Relaxed structures: BiPd

One point defect at a time was put into BiPd: Bi vacancy; Pd-on-Bi antisite; H interstitial. The perfect cell has 32 atoms. Its lattice was held, and the atoms relaxed.

A neutral Bi vacancy in BiPd (P63/mmc), 32-atom cell, relaxed in PBEsol (VASP):
{"group": "P-6m2", "cell": {"a": 8.523, "c": 11.231}, "sites": [["Bi", "1b", 0, 0, 0.5], ["Bi", "2i", "2/3", "1/3", 0.2514], ["Bi", "3j", 0.5008, 0.0016, 0], ["Bi", "3k", 0.0021, 0.501, 0.5], ["Bi", "6n", 0.1648, 0.3296, 0.2441], ["Pd", "2h", "1/3", "2/3", 0.124], ["Pd", "2h", "1/3", "2/3", 0.3715], ["Pd", "6n", 0.3297, 0.1648, 0.3749], ["Pd", "6n", 0.336, 0.168, 0.1241]]}

A neutral Pd-on-Bi antisite in BiPd (P63/mmc), 32-atom cell, relaxed in PBEsol (VASP):
{"group": "P-6m2", "cell": {"a": 8.523, "c": 11.231}, "sites": [["Bi", "1b", 0, 0, 0.5], ["Bi", "2i", "2/3", "1/3", 0.2421], ["Bi", "3j", 0.0005, 0.5002, 0], ["Bi", "3k", 0.5001, 0.0003, 0.5], ["Bi", "6n", 0.1648, 0.3296, 0.2456], ["Pd", "1a", 0, 0, 0], ["Pd", "2h", "1/3", "2/3", 0.1254], ["Pd", "2h", "1/3", "2/3", 0.3737], ["Pd", "6n", 0.3236, 0.1618, 0.1219], ["Pd", "6n", 0.3347, 0.1673, 0.3737]]}

A neutral H interstitial in BiPd (P63/mmc), 32-atom cell, relaxed in PBEsol (VASP):
{"group": "Amm2", "cell": {"a": 11.231, "b": 8.523, "c": 14.762}, "sites": [["Bi", "2a", 0, 0, 0.1638], ["Bi", "2a", 0, 0, 0.6645], ["Bi", "2b", 0.5, 0, 0.1631], ["Bi", "2b", 0.5, 0, 0.6669], ["Bi", "4c", 0.2488, 0, 0.3318], ["Bi", "4c", 0.2491, 0, 0.8288], ["Bi", "4d", 0, 0.25, 0.4141], ["Bi", "4e", 0.5, 0.2306, 0.4107], ["Bi", "8f", 0.2483, 0.2485, 0.0812], ["H", "2b", 0.5, 0, 0.9305], ["Pd", "4c", 0.1242, 0, 0.4981], ["Pd", "4c", 0.1248, 0, 0.9965], ["Pd", "4c", 0.3724, 0, 0.5027], ["Pd", "4c", 0.3729, 0, 0.9951], ["Pd", "8f", 0.1245, 0.2496, 0.2475], ["Pd", "8f", 0.3741, 0.2484, 0.2467]]}
